Relaxed structures from a DFT study of interstitial Ta in GaN (P63mc)

They can include metastable forms and reference structures, such as a clean host or a free molecule. Learned potentials proposed many of the starting structures, and made any amorphous part.

A periodic cell (Ga36N36Ta, charge -1), relaxed in DD-RSH-CAM:
73
Lattice="9.5516 0 0 4.7758 8.2719 0 0 0 10.3689" pbc="T T T"
N 4.816 4.571 1.8
N 6.436 7.364 1.794
N 12.654 7.403 1.77
N 3.199 1.849 1.928
N 6.343 1.884 1.907
N 9.651 1.871 1.893
N 11.174 4.513 1.892
N 8.003 4.584 1.907
N 9.505 7.376 1.891
Ga 8.012 0.979 2.34
Ga 11.11 6.379 2.337
Ga 4.782 0.929 2.527
Ga 6.369 3.719 2.523
Ga 4.812 6.448 2.466
Ga 7.941 6.436 2.52
Ga 1.612 0.87 2.557
Ga 3.253 3.716 2.556
Ga 9.585 3.669 2.579
N 8.021 1.119 4.241
N 10.986 6.311 4.242
Ta 12.938 7.228 4.389
N 1.632 0.937 4.518
N 4.794 0.93 4.481
N 3.209 3.672 4.517
N 6.35 3.744 4.492
N 9.565 3.684 4.525
N 7.901 6.443 4.484
Ga 6.418 1.881 4.996
Ga 9.551 7.321 5.018
Ga 3.215 1.842 5.128
Ga 9.569 1.838 5.092
Ga 7.969 4.61 5.115
Ga 11.163 4.609 5.095
Ga 4.766 4.61 5.203
Ga 6.343 7.381 5.177
N 4.659 6.504 5.575
Ga 11.712 7.998 6.358
N 3.246 1.82 7.079
N 6.473 1.754 7.075
N 9.617 1.828 7.08
N 8.008 4.581 7.069
N 11.201 4.572 7.079
N 9.673 7.324 7.076
N 4.827 4.467 7.176
N 6.507 7.394 7.159
Ga 4.815 6.429 7.61
Ga 1.672 0.922 7.738
Ga 3.231 3.63 7.746
Ga 6.432 3.649 7.734
Ga 9.601 3.667 7.695
Ga 8.02 6.416 7.725
Ga 4.796 0.921 7.751
N 12.678 7.41 7.892
Ga 8.127 1.088 8.008
Ga 11.099 6.247 7.984
N 9.595 3.673 9.644
N 1.653 0.937 9.671
N 4.821 0.916 9.682
N 3.218 3.654 9.678
N 6.439 3.666 9.664
N 4.87 6.406 9.655
N 8.02 6.407 9.654
N 8.029 1.039 9.875
N 11.092 6.349 9.856
Ga 12.78 7.345 10.144
Ga 4.831 4.594 10.256
Ga 8.014 4.585 10.318
Ga 6.422 7.343 10.252
Ga 3.226 1.837 10.357
Ga 6.372 1.88 10.363
Ga 9.672 1.883 10.365
Ga 11.181 4.507 10.361
Ga 9.533 7.359 10.35

A periodic cell (Ga36N36Ta, charge +1), relaxed in DD-RSH-CAM:
73
Lattice="9.5516 0 0 4.7758 8.2719 0 0 0 10.3689" pbc="T T T"
Ga 3.139 1.851 0.009
Ga 6.311 1.876 0.013
Ga 7.894 4.623 0.013
Ga 6.335 7.384 -0.001
Ga 9.504 1.866 0.051
N 12.896 7.508 1.733
N 11.068 4.415 1.759
Ta 11.3 6.391 1.816
N 9.456 7.391 1.76
N 4.739 4.607 1.943
N 3.165 1.819 1.962
N 6.323 1.851 1.966
N 9.505 1.861 1.998
N 7.912 4.613 1.967
N 6.378 7.376 1.954
Ga 3.145 3.645 2.518
Ga 4.803 6.466 2.508
Ga 1.554 0.94 2.583
Ga 4.756 0.877 2.571
Ga 7.911 0.948 2.606
Ga 6.325 3.69 2.579
Ga 9.497 3.696 2.595
Ga 7.976 6.458 2.564
Ga 12.205 5.865 3.938
N 1.544 0.95 4.535
N 4.742 0.924 4.53
N 6.313 3.71 4.533
N 7.94 6.462 4.523
N 7.917 0.979 4.574
N 9.491 3.703 4.565
N 3.085 3.771 4.553
N 4.644 6.478 4.551
Ga 3.146 1.837 5.163
Ga 6.307 1.879 5.178
Ga 9.513 1.873 5.182
Ga 4.768 4.598 5.223
Ga 7.898 4.628 5.175
Ga 6.352 7.391 5.159
Ga 9.521 7.373 5.227
N 11.189 6.409 5.426
Ga 10.972 4.431 5.497
Ga 12.789 7.609 5.512
N 3.127 1.858 7.101
N 6.312 1.875 7.123
N 9.508 1.861 7.123
N 4.723 4.617 7.141
N 7.893 4.614 7.119
N 6.317 7.385 7.094
N 9.427 7.416 7.187
N 11.069 4.503 7.372
N 12.771 7.456 7.382
Ga 11.073 6.465 7.624
Ga 1.541 0.945 7.771
Ga 4.716 0.967 7.76
Ga 7.913 1.048 7.834
Ga 3.177 3.647 7.806
Ga 6.316 3.701 7.788
Ga 9.42 3.651 7.835
Ga 4.799 6.441 7.796
Ga 7.881 6.45 7.755
N 1.539 0.951 9.733
N 4.726 1.004 9.691
N 7.913 1.019 9.738
N 3.18 3.669 9.724
N 6.319 3.701 9.732
N 9.442 3.671 9.741
N 4.79 6.433 9.712
N 7.859 6.431 9.684
N 11.047 6.492 9.69
Ga 11.091 4.551 10.147
Ga 12.758 7.417 10.106
Ga 9.404 7.433 10.199
Ga 4.736 4.615 10.362

A periodic cell (Ga36N36Ta, charge +4, net moment 1 μB), relaxed in DD-RSH-CAM:
73
Lattice="9.5516 0 0 4.7758 8.2719 0 0 0 10.3689" pbc="T T T"
N 3.099 1.769 1.867
N 6.299 1.835 1.935
N 9.488 1.833 1.946
N 7.973 4.62 1.892
N 11.04 4.606 1.942
N 4.778 4.655 1.864
N 6.323 7.344 1.934
N 9.498 7.27 1.892
N 12.67 7.342 1.947
Ta 3.159 3.67 2.275
Ga 4.73 0.775 2.38
Ga 6.44 3.723 2.384
Ga 1.482 0.876 2.574
Ga 7.904 0.908 2.567
Ga 9.469 3.644 2.596
Ga 7.901 6.428 2.572
Ga 4.73 6.503 2.575
Ga 11.088 6.458 2.593
Ga 4.803 2.706 3.928
N 3.146 3.672 4.425
N 1.52 0.898 4.518
N 7.953 0.889 4.518
N 9.502 3.666 4.533
N 7.911 6.428 4.518
N 11.101 6.433 4.529
N 4.731 6.465 4.518
N 4.727 0.942 4.553
N 6.293 3.654 4.553
Ga 9.507 1.83 5.185
Ga 7.949 4.614 5.186
Ga 11.054 4.614 5.186
Ga 6.329 7.346 5.178
Ga 9.501 7.301 5.185
Ga 12.691 7.347 5.187
Ga 2.982 1.725 5.331
Ga 4.748 4.785 5.33
Ga 6.518 1.716 5.369
N 9.491 1.825 7.12
N 7.902 4.585 7.109
N 11.098 4.582 7.121
N 6.313 7.346 7.11
N 9.495 7.345 7.109
N 12.68 7.351 7.122
N 3.118 1.835 7.204
N 6.332 1.816 7.217
N 4.713 4.598 7.202
Ga 9.493 3.656 7.744
Ga 7.898 6.429 7.748
Ga 11.096 6.434 7.747
Ga 1.495 0.889 7.785
Ga 4.729 0.884 7.78
Ga 7.942 0.89 7.821
Ga 3.11 3.682 7.8
Ga 6.339 3.673 7.778
Ga 4.72 6.477 7.785
N 1.516 0.901 9.713
N 4.737 0.896 9.726
N 7.921 0.91 9.749
N 6.343 3.672 9.723
N 9.506 3.659 9.693
N 7.905 6.433 9.69
N 11.106 6.433 9.697
N 4.727 6.468 9.713
N 3.138 3.675 9.824
Ga 3.117 1.771 10.222
Ga 4.779 4.643 10.217
Ga 6.33 1.827 10.307
Ga 7.943 4.609 10.294
Ga 11.041 4.62 10.272
Ga 6.327 7.347 10.345
Ga 9.502 7.311 10.297
Ga 9.499 1.837 10.359
Ga 12.682 7.351 10.359

A periodic cell (Ga36N36Ta, charge +4, atomic moments summing to 0.8 μB), relaxed in r2SCAN:
73
Lattice="9.5516 0 0 4.7758 8.2719 0 0 0 10.3689" pbc="T T T"
N 3.094 1.758 1.861
N 6.304 1.831 1.929
N 9.488 1.832 1.944
N 7.973 4.619 1.891
N 11.03 4.61 1.939
N 4.788 4.666 1.858
N 6.325 7.345 1.929
N 9.498 7.267 1.888
N 12.671 7.341 1.943
Ta 3.158 3.671 2.286
Ga 4.73 0.772 2.386
Ga 6.44 3.724 2.394
Ga 1.481 0.876 2.576
Ga 7.907 0.906 2.567
Ga 9.468 3.641 2.597
Ga 7.899 6.428 2.574
Ga 4.731 6.505 2.576
Ga 11.089 6.46 2.594
Ga 4.815 2.697 3.908
N 3.137 3.678 4.428
N 1.521 0.9 4.516
N 7.954 0.888 4.512
N 9.503 3.666 4.532
N 7.909 6.428 4.516
N 11.101 6.431 4.527
N 4.73 6.463 4.516
N 4.726 0.927 4.555
N 6.304 3.66 4.555
Ga 9.506 1.833 5.188
Ga 7.954 4.616 5.193
Ga 11.053 4.615 5.194
Ga 6.329 7.347 5.181
Ga 9.501 7.295 5.191
Ga 12.689 7.347 5.189
Ga 2.985 1.732 5.328
Ga 4.743 4.777 5.326
Ga 6.518 1.716 5.364
N 9.49 1.827 7.12
N 7.904 4.587 7.113
N 11.099 4.581 7.127
N 6.312 7.347 7.11
N 9.496 7.343 7.112
N 12.678 7.352 7.121
N 3.12 1.838 7.202
N 6.33 1.817 7.213
N 4.712 4.596 7.199
Ga 1.495 0.891 7.781
Ga 4.727 0.884 7.777
Ga 7.94 0.891 7.822
Ga 3.112 3.682 7.809
Ga 6.338 3.674 7.774
Ga 9.494 3.657 7.751
Ga 7.896 6.43 7.75
Ga 11.095 6.433 7.752
Ga 4.718 6.476 7.78
N 1.515 0.904 9.71
N 4.737 0.895 9.722
N 7.918 0.911 9.748
N 6.343 3.671 9.717
N 9.506 3.659 9.696
N 7.903 6.433 9.69
N 11.105 6.433 9.699
N 4.725 6.471 9.709
N 3.141 3.677 9.825
Ga 3.118 1.772 10.224
Ga 4.783 4.647 10.219
Ga 6.327 1.829 10.308
Ga 7.943 4.608 10.297
Ga 11.042 4.62 10.279
Ga 6.326 7.349 10.342
Ga 9.501 7.311 10.297
Ga 9.497 1.837 10.361
Ga 12.68 7.353 10.36
